Relaxed structures: HfNi6Ge6

In HfNi6Ge6, every Hf atom was replaced by Ti, V, Zr or Nb. Each began in the structure of HfNi6Ge6, and the atoms and the lattice relaxed within its symmetry.

HfNi6Ge6 (P6/mmm), relaxed in PBEsol (our DFT code):
{"group": "P6/mmm", "cell": {"a": 5.037, "c": 7.73}, "sites": [["Ge", "2c", "1/3", "2/3", 0], ["Ge", "2d", "1/3", "2/3", 0.5], ["Ge", "2e", 0, 0, 0.3399], ["Hf", "1a", 0, 0, 0], ["Ni", "6i", 0, 0.5, 0.249]]}

HfNi6Ge6 (P6/mmm), relaxed in optB88-vdW (VASP):
{"group": "P6/mmm", "cell": {"a": 5.145, "c": 7.839}, "sites": [["Ge", "2c", "1/3", "2/3", 0], ["Ge", "2d", "1/3", "2/3", 0.5], ["Ge", "2e", 0, 0, 0.3385], ["Hf", "1a", 0, 0, 0], ["Ni", "6i", 0, 0.5, 0.249]]}

TiNi6Ge6 (P6/mmm), spin-polarized, relaxed in PBEsol (our DFT code):
{"group": "P6/mmm", "cell": {"a": 5.003, "c": 7.684}, "sites": [["Ge", "2c", "1/3", "2/3", 0], ["Ge", "2d", "1/3", "2/3", 0.5], ["Ge", "2e", 0, 0, 0.3349], ["Ni", "6i", 0, 0.5, 0.2489], ["Ti", "1a", 0, 0, 0]]}

VNi6Ge6 (P6/mmm), spin-polarized, relaxed in PBEsol (our DFT code):
{"group": "P6/mmm", "cell": {"a": 4.985, "c": 7.659}, "sites": [["Ge", "2c", "1/3", "2/3", 0], ["Ge", "2d", "1/3", "2/3", 0.5], ["Ge", "2e", 0, 0, 0.3319], ["Ni", "6i", 0, 0.5, 0.2485], ["V", "1a", 0, 0, 0]]}

ZrNi6Ge6 (P6/mmm), relaxed in r2SCAN (our DFT code):
{"group": "P6/mmm", "cell": {"a": 5.078, "c": 7.732}, "sites": [["Ge", "2c", "1/3", "2/3", 0], ["Ge", "2d", "1/3", "2/3", 0.5], ["Ge", "2e", 0, 0, 0.3406], ["Ni", "6i", 0, 0.5, 0.2502], ["Zr", "1a", 0, 0, 0]]}

NbNi6Ge6 (P6/mmm), relaxed in optB88-vdW (VASP):
{"group": "P6/mmm", "cell": {"a": 5.1, "c": 7.83}, "sites": [["Ge", "2c", "1/3", "2/3", 0], ["Ge", "2d", "1/3", "2/3", 0.5], ["Ge", "2e", 0, 0, 0.3353], ["Nb", "1a", 0, 0, 0], ["Ni", "6i", 0, 0.5, 0.2501]]}

NbNi6Ge6 (P6/mmm), relaxed in r2SCAN (our DFT code):
{"group": "P6/mmm", "cell": {"a": 5.019, "c": 7.718}, "sites": [["Ge", "2c", "1/3", "2/3", 0], ["Ge", "2d", "1/3", "2/3", 0.5], ["Ge", "2e", 0, 0, 0.3369], ["Nb", "1a", 0, 0, 0], ["Ni", "6i", 0, 0.5, 0.2506]]}

NbNi6Ge6 (P6/mmm), relaxed in HSE06 (our DFT code):
{"group": "P6/mmm", "cell": {"a": 5.015, "c": 7.685}, "sites": [["Ge", "2c", "1/3", "2/3", 0], ["Ge", "2d", "1/3", "2/3", 0.5], ["Ge", "2e", 0, 0, 0.3366], ["Nb", "1a", 0, 0, 0], ["Ni", "6i", 0, 0.5, 0.2504]]}

VNi6Ge6 (P6/mmm), held on the lattice of HfNi6Ge6, spin-polarized, relaxed in PBEsol (our DFT code):
{"group": "P6/mmm", "cell": {"a": 5.037, "c": 7.729}, "sites": [["Ge", "2c", "1/3", "2/3", 0], ["Ge", "2d", "1/3", "2/3", 0.5], ["Ge", "2e", 0, 0, 0.3317], ["Ni", "6i", 0, 0.5, 0.2485], ["V", "1a", 0, 0, 0]]}

VNi6Ge6 (P6/mmm), held on the lattice of HfNi6Ge6, spin-polarized, relaxed in r2SCAN (our DFT code):
{"group": "P6/mmm", "cell": {"a": 5.068, "c": 7.722}, "sites": [["Ge", "2c", "1/3", "2/3", 0], ["Ge", "2d", "1/3", "2/3", 0.5], ["Ge", "2e", 0, 0, 0.3339], ["Ni", "6i", 0, 0.5, 0.2492], ["V", "1a", 0, 0, 0]]}
